Relaxed structures: IrGaS

One point defect at a time was put into IrGaS: S vacancy; Ga vacancy; S-on-Ir antisite. The perfect cell has 24 atoms. Its lattice was held, and the atoms relaxed.

A neutral S vacancy in IrGaS (Pmn21), 24-atom cell, relaxed in r2SCAN:
23
Lattice="-5.8482 5.4366 0 5.8482 5.4366 0 0 -5.4366 -6.1507" pbc="T T T"
Ga 0 0.218 -5.995
S -1.471 -2.296 -4.712
S 1.471 -2.296 -4.712
S -1.446 3.136 -4.702
S 1.446 3.136 -4.702
Ir 0 6.966 -4.059
Ir -2.943 1.515 -3.983
Ir 0 1.488 -3.962
Ir 2.943 1.515 -3.983
Ga -1.452 5.034 -3.096
Ga 1.452 5.034 -3.096
Ga -1.441 -0.422 -3.024
Ga 1.441 -0.422 -3.024
S 0 2.293 -1.671
S -3.086 2.352 -1.609
S 3.086 2.352 -1.609
Ir -1.459 3.908 -0.918
Ir 1.459 3.908 -0.918
Ir -4.527 3.963 -0.827
Ir 4.527 3.963 -0.827
Ga 0 0.541 -0.074
Ga -2.883 5.82 -0.031
Ga 2.883 5.82 -0.031

A neutral S vacancy in IrGaS (Pmn21), 24-atom cell, relaxed in PBEsol:
23
Lattice="-5.7717 5.4368 0 5.7717 5.4368 0 0 -5.4368 -6.0957" pbc="T T T"
Ga 0 0.231 -5.946
S -1.451 -2.275 -4.689
S 1.451 -2.275 -4.689
S -1.427 3.151 -4.673
S 1.427 3.151 -4.673
Ir 0 6.983 -4.016
Ir -2.907 1.534 -3.929
Ir 0 1.504 -3.908
Ir 2.907 1.534 -3.929
Ga -1.427 5.039 -3.069
Ga 1.427 5.039 -3.069
Ga -1.43 -0.422 -2.997
Ga 1.43 -0.422 -2.997
S 0 2.279 -1.665
S -3.04 2.329 -1.616
S 3.04 2.329 -1.616
Ir -1.445 3.89 -0.9
Ir 1.445 3.89 -0.9
Ir -4.453 3.939 -0.807
Ir 4.453 3.939 -0.807
Ga 0 0.525 -0.072
Ga -2.856 5.816 -0.026
Ga 2.856 5.816 -0.026

A neutral Ga vacancy in IrGaS (Pmn21), 24-atom cell, relaxed in r2SCAN (doubtful: the result may have an error that comes from the set-up or the analysis):
23
Lattice="-5.8482 5.4366 0 5.8482 5.4366 0 0 -5.4366 -6.1507" pbc="T T T"
S -1.465 -2.269 -4.687
S 1.465 -2.269 -4.687
S -1.465 3.157 -4.732
S 1.465 3.157 -4.732
Ir -2.937 1.53 -3.958
Ir 0 1.539 -4
Ir 2.937 1.53 -3.958
Ir 0 7.04 -3.842
Ga -1.47 -0.385 -3.052
Ga 1.47 -0.385 -3.052
Ga -1.47 5.024 -3.069
Ga 1.47 5.024 -3.069
S 0 2.235 -1.615
S -2.896 2.275 -1.642
S 2.896 2.275 -1.642
S 0 7.769 -1.647
Ir -4.307 3.874 -0.913
Ir -1.429 3.882 -0.9
Ir 1.429 3.882 -0.9
Ir 4.307 3.874 -0.913
Ga -3.035 5.843 -0.009
Ga 0 5.811 -0.023
Ga 3.035 5.843 -0.009

A neutral Ga vacancy in IrGaS (Pmn21), 24-atom cell, relaxed in PBEsol (doubtful: the result may have an error that comes from the set-up or the analysis):
23
Lattice="-5.7717 5.4368 0 5.7717 5.4368 0 0 -5.4368 -6.0957" pbc="T T T"
S -1.446 -2.25 -4.662
S 1.446 -2.25 -4.662
S -1.447 3.176 -4.703
S 1.447 3.176 -4.703
Ir 0 1.558 -3.951
Ir -2.899 1.547 -3.911
Ir 2.899 1.547 -3.911
Ir 0 7.04 -3.824
Ga -1.447 -0.38 -3.017
Ga 1.447 -0.38 -3.017
Ga -1.448 5.026 -3.039
Ga 1.448 5.026 -3.039
S 0 2.218 -1.621
S -2.87 2.259 -1.639
S 2.87 2.259 -1.639
S 0 7.741 -1.644
Ir -4.267 3.864 -0.886
Ir -1.415 3.861 -0.874
Ir 1.415 3.861 -0.874
Ir 4.267 3.864 -0.886
Ga -3.015 5.843 -0.006
Ga 0 5.809 -0.024
Ga 3.015 5.843 -0.006

A neutral S-on-Ir antisite in IrGaS (Pmn21), 24-atom cell, relaxed in r2SCAN (doubtful: the result may have an error that comes from the set-up or the analysis):
24
Lattice="-5.8482 5.4366 0 5.8482 5.4366 0 0 -5.4366 -6.1507" pbc="T T T"
Ga -2.906 0.469 -6.137
Ga 0 0.486 -6.134
Ga 2.906 0.469 -6.137
S -1.433 -2.208 -4.688
S 1.433 -2.208 -4.688
S -1.482 3.183 -4.703
S 1.482 3.183 -4.703
Ir -2.877 1.576 -3.967
Ir 2.877 1.576 -3.967
S 0 6.15 -4.027
Ir 0 1.577 -3.926
Ga -1.433 -0.405 -3.139
Ga 1.433 -0.405 -3.139
Ga -1.693 4.944 -3.072
Ga 1.693 4.944 -3.072
S -2.93 2.317 -1.635
S 2.93 2.317 -1.635
S 0 2.356 -1.561
S 0 7.788 -1.522
Ir -4.374 3.956 -0.883
Ir -1.484 3.964 -0.855
Ir 1.484 3.964 -0.855
Ir 4.374 3.956 -0.883
Ga 0 0.417 -0.176

A neutral S-on-Ir antisite in IrGaS (Pmn21), 24-atom cell, relaxed in PBEsol (doubtful: the result may have an error that comes from the set-up or the analysis):
24
Lattice="-5.7717 5.4368 0 5.7717 5.4368 0 0 -5.4368 -6.0957" pbc="T T T"
Ga -2.869 0.461 -6.076
Ga 0 0.481 -6.079
Ga 2.869 0.461 -6.076
S -1.397 -2.202 -4.654
S 1.397 -2.202 -4.654
S -1.471 3.2 -4.676
S 1.471 3.2 -4.676
S 0 6.221 -3.998
Ir -2.852 1.583 -3.914
Ir 0 1.596 -3.878
Ir 2.852 1.583 -3.914
Ga -1.41 -0.397 -3.099
Ga 1.41 -0.397 -3.099
Ga -1.663 4.946 -3.04
Ga 1.663 4.946 -3.04
S -2.893 2.296 -1.632
S 0 2.342 -1.585
S 2.893 2.296 -1.632
S 0 7.767 -1.527
Ir -4.313 3.94 -0.862
Ir 4.313 3.94 -0.862
Ir -1.458 3.945 -0.835
Ir 1.458 3.945 -0.835
Ga 0 0.419 -0.19
